Relaxed structures: Ti3Mo2Cu

One point defect at a time was put into Ti3Mo2Cu: Ti vacancy (next to 8 Mo and 6 Ti); Mo vacancy; Cu-on-Mo antisite. The perfect cell has 24 atoms. Its lattice was held, and the atoms relaxed.

A neutral Ti vacancy (next to 8 Mo and 6 Ti) in Ti3Mo2Cu (P4/mmm), 24-atom cell, relaxed in r2SCAN (VASP):
{"group": "I4/mmm", "cell": {"a": 6.356, "c": 18.272}, "sites": [["Cu", "8f", 0.25, 0.25, 0.25], ["Mo", "16m", 0.2461, 0.2461, 0.0846], ["Ti", "2b", 0, 0, 0.5], ["Ti", "4c", 0, 0.5, 0], ["Ti", "4e", 0, 0, 0.1654], ["Ti", "4e", 0, 0, 0.3331], ["Ti", "8g", 0, 0.5, 0.164]]}

A neutral Ti vacancy (next to 8 Mo and 6 Ti) in Ti3Mo2Cu (P4/mmm), 24-atom cell, relaxed in PBEsol (VASP):
{"group": "I4/mmm", "cell": {"a": 6.298, "c": 18.086}, "sites": [["Cu", "8f", 0.25, 0.25, 0.25], ["Mo", "16m", 0.2468, 0.2468, 0.0846], ["Ti", "2b", 0, 0, 0.5], ["Ti", "4c", 0, 0.5, 0], ["Ti", "4e", 0, 0, 0.1651], ["Ti", "4e", 0, 0, 0.3336], ["Ti", "8g", 0, 0.5, 0.1642]]}

A neutral Mo vacancy in Ti3Mo2Cu (P4/mmm), 24-atom cell, relaxed in r2SCAN (VASP):
{"group": "I4mm", "cell": {"a": 6.356, "c": 18.272}, "sites": [["Cu", "2a", 0, 0, 0.503], ["Cu", "2a", 0, 0, 0.9971], ["Cu", "4b", 0, 0.5, 0.4998], ["Mo", "2a", 0, 0, 0.1613], ["Mo", "2a", 0, 0, 0.664], ["Mo", "2a", 0, 0, 0.8373], ["Mo", "4b", 0, 0.5, 0.1643], ["Mo", "4b", 0, 0.5, 0.3383], ["Ti", "8c", 0.248, 0.248, 0.7497], ["Ti", "8c", 0.2488, 0.2488, 0.4147], ["Ti", "8c", 0.2488, 0.2488, 0.0844]]}

A neutral Mo vacancy in Ti3Mo2Cu (P4/mmm), 24-atom cell, relaxed in PBEsol (VASP):
{"group": "I4mm", "cell": {"a": 6.298, "c": 18.086}, "sites": [["Cu", "2a", 0, 0, 0.5027], ["Cu", "2a", 0, 0, 0.9969], ["Cu", "4b", 0, 0.5, 0.4998], ["Mo", "2a", 0, 0, 0.1614], ["Mo", "2a", 0, 0, 0.6644], ["Mo", "2a", 0, 0, 0.8372], ["Mo", "4b", 0, 0.5, 0.1642], ["Mo", "4b", 0, 0.5, 0.3382], ["Ti", "8c", 0.2484, 0.2484, 0.4146], ["Ti", "8c", 0.249, 0.249, 0.0844], ["Ti", "8c", 0.2492, 0.2492, 0.7499]]}

A neutral Cu-on-Mo antisite in Ti3Mo2Cu (P4/mmm), 24-atom cell, relaxed in r2SCAN (VASP):
{"group": "I4mm", "cell": {"a": 6.356, "c": 18.272}, "sites": [["Cu", "2a", 0, 0, 0.3342], ["Cu", "2a", 0, 0, 0.4996], ["Cu", "2a", 0, 0, 0.9995], ["Cu", "4b", 0, 0.5, 0.0002], ["Mo", "2a", 0, 0, 0.1639], ["Mo", "2a", 0, 0, 0.6642], ["Mo", "2a", 0, 0, 0.8365], ["Mo", "4b", 0, 0.5, 0.1627], ["Mo", "4b", 0, 0.5, 0.3387], ["Ti", "8c", 0.2479, 0.2479, 0.9158], ["Ti", "8c", 0.2481, 0.2481, 0.7494], ["Ti", "8c", 0.2481, 0.2481, 0.0845]]}

A neutral Cu-on-Mo antisite in Ti3Mo2Cu (P4/mmm), 24-atom cell, relaxed in PBEsol (VASP):
{"group": "I4mm", "cell": {"a": 6.298, "c": 18.086}, "sites": [["Cu", "2a", 0, 0, 0.3341], ["Cu", "2a", 0, 0, 0.4994], ["Cu", "2a", 0, 0, 0.9997], ["Cu", "4b", 0, 0.5, 0.0003], ["Mo", "2a", 0, 0, 0.1642], ["Mo", "2a", 0, 0, 0.664], ["Mo", "2a", 0, 0, 0.8365], ["Mo", "4b", 0, 0.5, 0.1629], ["Mo", "4b", 0, 0.5, 0.3384], ["Ti", "8c", 0.2478, 0.2478, 0.916], ["Ti", "8c", 0.2482, 0.2482, 0.7494], ["Ti", "8c", 0.2484, 0.2484, 0.0844]]}
